Relaxed structures: In3Ga2AlP6

In In3Ga2AlP6, one Ga atom in 6 (site 1 of 2) was replaced by Si or Cd. All runs used one cell of 36 atoms, in which the atoms and the lattice relaxed.

Si substituting for Ga (site 1 of 2) in In3Ga2AlP6 (P3m1), 1 in 6, relaxed in PBEsol (VASP):
{"group": "P31m", "cell": {"a": 6.934, "c": 19.612}, "sites": [["Al", "3c", 0, 0.6707, 0.0026], ["Ga", "1a", 0, 0, 0.6699], ["Ga", "2b", "1/3", "2/3", 0.1608], ["Ga", "2b", "1/3", "2/3", 0.6695], ["In", "3c", 0, 0.3334, 0.327], ["In", "3c", 0, 0.3342, 0.8373], ["In", "3c", 0, 0.6657, 0.5041], ["P", "1a", 0, 0, 0.2752], ["P", "1a", 0, 0, 0.7901], ["P", "2b", "1/3", "2/3", 0.2797], ["P", "2b", "1/3", "2/3", 0.7894], ["P", "3c", 0, 0.3318, 0.4551], ["P", "3c", 0, 0.3361, 0.968], ["P", "3c", 0, 0.6666, 0.6335], ["P", "3c", 0, 0.6789, 0.1244], ["Si", "1a", 0, 0, 0.1598]]}

Cd substituting for Ga (site 1 of 2) in In3Ga2AlP6 (P3m1), 1 in 6, relaxed in PBEsol (VASP):
{"group": "P31m", "cell": {"a": 6.962, "c": 19.687}, "sites": [["Al", "3c", 0, 0.663, 0.0027], ["Cd", "1a", 0, 0, 0.1566], ["Ga", "1a", 0, 0, 0.6701], ["Ga", "2b", "1/3", "2/3", 0.1578], ["Ga", "2b", "1/3", "2/3", 0.6704], ["In", "3c", 0, 0.3324, 0.8372], ["In", "3c", 0, 0.3345, 0.328], ["In", "3c", 0, 0.6678, 0.5046], ["P", "1a", 0, 0, 0.2849], ["P", "1a", 0, 0, 0.789], ["P", "2b", "1/3", "2/3", 0.279], ["P", "2b", "1/3", "2/3", 0.7898], ["P", "3c", 0, 0.3309, 0.966], ["P", "3c", 0, 0.335, 0.4572], ["P", "3c", 0, 0.6487, 0.122], ["P", "3c", 0, 0.6668, 0.634]]}
